Relaxed structures: FePtCu

Films of FePtCu with (100) faces were cut to different thicknesses. Each has the bulk's composition, and bare surfaces. Indices refer to the conventional cell of the ordered crystal (Imm2). The in-plane lattice was held at the bulk's, and all atoms relaxed.

FePtCu (Imm2), spin-polarized, relaxed in PBEsol:
{"group": "Imm2", "cell": {"a": 2.678, "b": 3.655, "c": 7.829}, "sites": [["Cu", "2a", 0, 0, 0.6634], ["Fe", "2a", 0, 0, 0], ["Pt", "2a", 0, 0, 0.3328]]}

The (100) surface of FePtCu (Imm2), 4.0 Å film, spin-polarized, relaxed in PBEsol:
9
Lattice="7.829 0 0 0 3.655 0 0 0 15.678" pbc="T T F"
Pt 6.525 1.827 6.52
Cu 1.259 1.827 6.585
Fe 3.943 1.827 6.676
Pt 2.589 0 7.839
Cu 5.233 0 7.839
Fe 7.781 0 7.839
Fe 3.943 1.827 9.002
Cu 1.259 1.827 9.093
Pt 6.525 1.827 9.158

The (100) surface of FePtCu (Imm2), 5.4 Å film, spin-polarized, relaxed in PBEsol:
12
Lattice="7.829 0 0 0 3.655 0 0 0 17.017" pbc="T T F"
Cu 1.215 1.827 6.557
Pt 6.506 1.827 6.647
Fe 3.954 1.827 6.707
Pt 2.612 0 7.645
Fe 7.827 0 7.827
Cu 5.23 0 7.886
Cu 1.315 1.827 9.131
Fe 3.912 1.827 9.19
Pt 6.526 1.827 9.372
Fe 0.04 0 10.311
Pt 2.591 0 10.37
Cu 5.13 0 10.46

The (100) surface of FePtCu (Imm2), 6.7 Å film, spin-polarized, relaxed in PBEsol:
15
Lattice="7.829 0 0 0 3.655 0 0 0 18.356" pbc="T T F"
Cu 1.254 1.827 6.595
Pt 6.506 1.827 6.573
Fe 3.917 1.827 6.703
Pt 2.597 0 7.763
Cu 5.203 0 7.836
Fe 7.822 0 7.773
Cu 1.316 1.827 9.178
Fe 3.919 1.827 9.178
Pt 6.567 1.827 9.178
Cu 5.203 0 10.52
Pt 2.597 0 10.593
Fe 7.822 0 10.583
Fe 3.917 1.827 11.653
Cu 1.254 1.827 11.761
Pt 6.506 1.827 11.783
